Relaxed structures: W4MoO12

One point defect at a time was put into W4MoO12: W vacancy; O interstitial. The perfect cell has 34 atoms. Its lattice was held, and the atoms relaxed.

W4MoO12 (I4/mmm), spin-polarized, relaxed in r2SCAN:
{"group": "I4/mmm", "cell": {"a": 7.573, "c": 7.248}, "sites": [["Mo", "2a", 0, 0, 0], ["O", "8h", 0.1988, 0.1988, 0.5], ["O", "16n", 0, 0.2409, 0.1845], ["W", "8f", 0.25, 0.25, 0.25]]}

W4MoO12 (I4/mmm), spin-polarized, relaxed in PBEsol (doubtful):
{"group": "I4/mmm", "cell": {"a": 7.552, "c": 7.227}, "sites": [["Mo", "2a", 0, 0, 0], ["O", "8h", 0.1977, 0.1977, 0.5], ["O", "16n", 0, 0.2409, 0.184], ["W", "8f", 0.25, 0.25, 0.25]]}

A neutral W vacancy in W4MoO12 (I4/mmm), 34-atom cell, spin-polarized, relaxed in r2SCAN:
33
Lattice="0 0 -7.2482 0 7.573 0 7.573 0 0" pbc="T T T"
O 7.485 1.934 -5.854
O 1.934 7.485 -5.854
O 7.516 5.532 -5.822
O 5.532 7.516 -5.822
Mo 1.848 1.848 -5.514
W 5.707 1.833 -5.513
W 1.833 5.707 -5.513
W 5.689 5.689 -5.493
O 3.76 2.013 -4.981
O 5.494 3.745 -4.988
O 2.013 3.76 -4.981
O 3.745 5.494 -4.988
O 1.453 1.453 -3.704
O 6.011 1.454 -3.688
Mo 3.721 3.721 -3.727
O 1.454 6.011 -3.688
O 6.009 6.009 -3.672
O 3.721 1.95 -2.384
O 1.95 3.721 -2.384
O 5.496 3.722 -2.355
O 3.722 5.496 -2.355
W 1.775 1.775 -1.886
W 5.626 1.782 -1.876
W 1.782 5.626 -1.876
W 5.631 5.631 -1.859
O 7.495 1.885 -1.545
O 7.504 5.528 -1.537
O 1.885 7.495 -1.545
O 5.528 7.504 -1.537
O 2.182 2.182 -0.093
O 5.251 2.178 -0.065
O 2.178 5.251 -0.065
O 5.275 5.275 -0.045

A neutral W vacancy in W4MoO12 (I4/mmm), 34-atom cell, spin-polarized, relaxed in PBEsol (doubtful):
33
Lattice="0 0 -7.2272 0 7.5525 0 7.5525 0 0" pbc="T T T"
O 7.488 1.903 -5.83
O 7.496 5.54 -5.827
O 1.902 7.488 -5.83
O 5.54 7.497 -5.827
Mo 1.817 1.817 -5.482
W 5.671 1.815 -5.498
W 1.814 5.671 -5.498
W 5.656 5.656 -5.486
O 3.739 1.991 -4.965
O 1.991 3.739 -4.965
O 5.478 3.728 -4.966
O 3.728 5.478 -4.966
O 1.442 1.442 -3.682
O 6.003 1.435 -3.677
Mo 3.702 3.702 -3.72
O 1.435 6.004 -3.677
O 6.002 6.002 -3.67
O 3.713 1.95 -2.377
O 1.95 3.713 -2.377
O 5.484 3.713 -2.367
O 3.713 5.484 -2.367
W 1.788 1.788 -1.864
W 5.624 1.787 -1.874
W 1.787 5.624 -1.874
W 5.62 5.62 -1.866
O 7.485 1.89 -1.527
O 7.487 5.521 -1.527
O 1.89 7.485 -1.527
O 5.521 7.487 -1.527
O 2.185 2.185 -0.069
O 5.237 2.193 -0.066
O 2.193 5.238 -0.066
O 5.242 5.242 -0.056

A neutral O interstitial in W4MoO12 (I4/mmm), 34-atom cell, spin-polarized, relaxed in r2SCAN:
35
Lattice="0 0 -7.2482 0 7.573 0 7.573 0 0" pbc="T T T"
O 5.004 1.911 -7.183
O 1.893 2.572 -7.219
O 5.684 4.962 -7.208
O 2.593 5.612 -7.223
Mo 0.034 7.544 -7.24
O 1.776 0.169 -5.899
O 5.858 7.353 -5.873
O 7.401 1.815 -5.814
O 0.227 5.691 -5.837
W 5.55 1.691 -5.381
W 1.725 2.062 -5.395
W 5.916 5.445 -5.395
W 2.096 5.81 -5.41
O 5.669 3.56 -4.954
O 1.973 3.96 -4.977
O 3.618 2.011 -4.892
O 4.007 5.503 -4.918
O 5.749 1.195 -3.568
O 1.215 1.894 -3.572
Mo 3.817 3.753 -3.551
O 6.399 5.677 -3.583
O 1.876 6.356 -3.608
O 5.338 3.495 -2.271
O 2.299 4.091 -2.306
O 4.132 5.633 -2.253
O 3.494 1.948 -2.248
W 5.253 1.46 -1.754
W 1.319 2.469 -1.771
O 0.027 3.76 -1.771
W 6.144 5.216 -1.771
W 2.327 6.107 -1.789
O 1.839 0.293 -1.295
O 0.292 6.023 -1.272
O 5.727 7.228 -1.289
O 7.269 1.488 -1.237

A neutral O interstitial in W4MoO12 (I4/mmm), 34-atom cell, spin-polarized, relaxed in PBEsol:
35
Lattice="0 0 -7.2272 0 7.5525 0 7.5525 0 0" pbc="T T T"
O 4.992 1.924 -7.176
O 1.908 2.573 -7.194
O 5.663 4.944 -7.188
O 2.59 5.587 -7.195
Mo 0.025 7.53 -7.194
O 1.784 0.166 -5.868
O 5.817 7.345 -5.856
O 7.384 1.812 -5.803
O 0.214 5.688 -5.814
W 5.527 1.701 -5.373
W 1.723 2.054 -5.38
W 5.878 5.451 -5.38
W 2.076 5.802 -5.387
O 1.965 3.946 -4.957
O 3.611 1.993 -4.892
O 5.642 3.563 -4.946
O 3.984 5.513 -4.904
O 5.742 1.187 -3.565
O 1.204 1.869 -3.566
Mo 3.8 3.752 -3.566
O 6.385 5.667 -3.571
O 1.853 6.337 -3.584
O 5.314 3.474 -2.275
O 2.289 4.068 -2.293
O 3.477 1.927 -2.247
O 4.116 5.616 -2.25
W 5.25 1.455 -1.759
W 1.349 2.428 -1.766
O 0.02 3.757 -1.766
W 6.166 5.163 -1.766
W 2.322 6.08 -1.774
O 1.85 0.3 -1.285
O 0.303 6.015 -1.258
O 5.714 7.213 -1.283
O 7.261 1.488 -1.24
